Relaxed structures: BiSe2

In BiSe2, one Bi atom in 12 was replaced by Si or Sn. All runs used one cell of 36 atoms, in which the atoms and the lattice relaxed.

BiSe2 (P-1), relaxed in rVV10:
{"group": "P-1", "cell": {"a": 4.232, "b": 5.851, "c": 7.958, "alpha": 103.91, "beta": 101.07, "gamma": 98.8}, "sites": [["Bi", "2i", 0.1093, 0.2144, 0.3211], ["Se", "2i", 0.2907, 0.7141, 0.3938], ["Se", "2i", 0.4974, 0.7838, 0.9518]]}

Si substituting for Bi in BiSe2 (P-1), 1 in 12, relaxed in rVV10:
36
Lattice="-6.5389 2.8559 7.1464 6.5266 -3.4665 7.6154 -0.8955 11.6283 -0.965" pbc="T T T"
Si -0.747 10.911 1.678
Bi -0.248 5.172 1.796
Se -0.896 8.566 2.047
Se -0.39 2.511 2.591
Se -2.487 11.583 3.408
Se 1.949 5.681 3.942
Se -2.233 5.754 3.884
Bi -2.983 8.925 4.213
Se 2.029 -0.166 4.347
Bi 1.214 8.767 4.327
Bi -2.553 3.089 4.636
Bi 1.667 3.005 4.771
Se -4.982 9.765 6.247
Se -0.945 9.542 6.299
Se -0.535 3.81 6.691
Se -4.606 3.993 6.714
Se 3.754 3.544 6.833
Se -5.51 13.489 6.899
Se -0.393 7.249 7.03
Se -4.542 7.459 6.99
Se 4.223 -2.218 7.332
Se 4.072 7.153 7.297
Se 4.17 1.121 7.407
Se -0.178 1.52 7.535
Bi 1.704 7.894 9.002
Bi -2.51 8.098 9.082
Bi 2.049 2.064 9.435
Se -3.355 11.235 9.355
Bi -2.211 2.304 9.618
Se 1.315 5.208 9.784
Se -2.839 5.422 9.843
Se 1.715 -0.622 10.228
Se -0.271 8.375 11.175
Se 0.098 2.548 11.605
Bi -0.653 5.7 11.924
Bi -0.232 -0.132 12.377

Sn substituting for Bi in BiSe2 (P-1), 1 in 12, relaxed in rVV10:
36
Lattice="-6.6555 2.9672 7.3712 6.5019 -3.4712 7.6737 -1.0141 11.5989 -0.8849" pbc="T T T"
Sn -0.823 11.164 1.666
Bi -0.301 5.353 1.998
Se -1.138 8.481 2.307
Se -0.581 2.635 2.703
Se -2.812 11.611 3.743
Se 1.938 5.638 4.091
Se -2.294 5.793 4.12
Bi 1.026 8.75 4.377
Bi -3.16 8.936 4.44
Se 2.411 -0.159 4.547
Bi 1.564 2.959 4.825
Bi -2.669 3.137 4.849
Se -1.041 9.565 6.436
Se -5.226 9.806 6.477
Se 3.7 3.582 6.838
Se -0.556 3.766 6.851
Se -4.695 4.029 6.86
Se -5.478 13.408 6.956
Se 4.216 -2.199 7.282
Se 3.665 7.168 7.268
Se -0.624 7.302 7.292
Se -4.854 7.533 7.329
Se 4.087 1.298 7.66
Se -0.173 1.506 7.729
Bi 1.52 7.918 9.285
Bi -2.719 8.143 9.315
Se -3.62 11.275 9.627
Bi 1.977 2.112 9.691
Bi -2.258 2.357 9.765
Se 1.124 5.249 10.017
Se -3.084 5.475 10.079
Se 1.6 -0.557 10.438
Se -0.492 8.401 11.411
Se -0.008 2.6 11.834
Bi -0.863 5.737 12.178
Bi -0.381 -0.065 12.597
